Relaxed structures: TiAl3

Films of TiAl3 with (100) faces were cut to different thicknesses. Each has the bulk's composition, and bare surfaces. The in-plane lattice was held at the bulk's, and all atoms relaxed.

TiAl3 (I4/mmm), relaxed in LDA (VASP):
{"group": "I4/mmm", "cell": {"a": 3.784, "c": 8.499}, "sites": [["Al", "2b", 0, 0, 0.5], ["Al", "4d", 0, 0.5, 0.25], ["Ti", "2a", 0, 0, 0]]}

The (100) surface of TiAl3 (I4/mmm), 3.8 Å film, relaxed in LDA (VASP):
8
Lattice="8.4989 0 0 0 3.7838 0 0 0 14.8919" pbc="T T F"
Ti 4.249 1.892 6.439
Al 2.147 0 6.497
Al 6.352 0 6.497
Al 0 1.892 6.611
Al 4.249 0 8.281
Al 2.102 1.892 8.395
Al 6.397 1.892 8.395
Ti 0 0 8.453

The (100) surface of TiAl3 (I4/mmm), 5.7 Å film, relaxed in LDA (VASP):
12
Lattice="8.4989 0 0 0 3.7838 0 0 0 16.7838" pbc="T T F"
Al 2.175 0 6.468
Al 6.324 0 6.468
Ti 4.249 1.892 6.499
Al 0 1.892 6.565
Ti 0 0 8.392
Al 4.249 0 8.392
Al 2.137 1.892 8.392
Al 6.362 1.892 8.392
Al 0 1.892 10.218
Al 2.175 0 10.316
Al 6.324 0 10.316
Ti 4.249 1.892 10.285

The (100) surface of TiAl3 (I4/mmm), 7.6 Å film, relaxed in LDA (VASP):
16
Lattice="8.4989 0 0 0 3.7838 0 0 0 18.6757" pbc="T T F"
Al 2.171 0 6.45
Al 6.328 0 6.45
Al 0 1.892 6.54
Ti 4.249 1.892 6.512
Ti 0 0 8.409
Al 4.249 0 8.379
Al 2.119 1.892 8.363
Al 6.38 1.892 8.363
Al 2.13 0 10.312
Al 6.369 0 10.312
Al 0 1.892 10.297
Ti 4.249 1.892 10.266
Al 4.249 0 12.136
Ti 0 0 12.164
Al 2.078 1.892 12.226
Al 6.421 1.892 12.226
